Relaxed structures: SrCa3Mg8

One point defect at a time was put into SrCa3Mg8: Mg vacancy (site 4 of 4); Ca vacancy (next to 4 Ca and 12 Mg). The perfect cell has 36 atoms. Its lattice was held, and the atoms relaxed.

A neutral Mg vacancy (site 4 of 4) in SrCa3Mg8 (P3m1), 36-atom cell, relaxed in PBEsol (VASP):
{"group": "P31m", "cell": {"a": 10.826, "c": 10.044}, "sites": [["Ca", "3c", 0, 0.3333, 0.4366], ["Ca", "3c", 0, 0.3397, 0.0666], ["Ca", "3c", 0, 0.6663, 0.5597], ["Mg", "1a", 0, 0, 0.4993], ["Mg", "2b", "1/3", "2/3", 0.0009], ["Mg", "2b", "1/3", "2/3", 0.5], ["Mg", "3c", 0, 0.1677, 0.7451], ["Mg", "3c", 0, 0.834, 0.2517], ["Mg", "6d", 0.1637, 0.4968, 0.7485], ["Mg", "6d", 0.1651, 0.6691, 0.2523], ["Sr", "3c", 0, 0.6712, 0.9382]]}

A neutral Ca vacancy (next to 4 Ca and 12 Mg) in SrCa3Mg8 (P3m1), 36-atom cell, relaxed in PBEsol (VASP):
{"group": "P31m", "cell": {"a": 10.826, "c": 10.044}, "sites": [["Ca", "1a", 0, 0, 0.078], ["Ca", "2b", "1/3", "2/3", 0.0633], ["Ca", "2b", "1/3", "2/3", 0.4389], ["Ca", "3c", 0, 0.3235, 0.5558], ["Mg", "3c", 0, 0.495, 0.2531], ["Mg", "3c", 0, 0.6592, 0.5], ["Mg", "3c", 0, 0.6653, 0.0012], ["Mg", "3c", 0, 0.8353, 0.7508], ["Mg", "6d", 0.1691, 0.8304, 0.2511], ["Mg", "6d", 0.1691, 0.6671, 0.7467], ["Sr", "3c", 0, 0.3331, 0.9365]]}
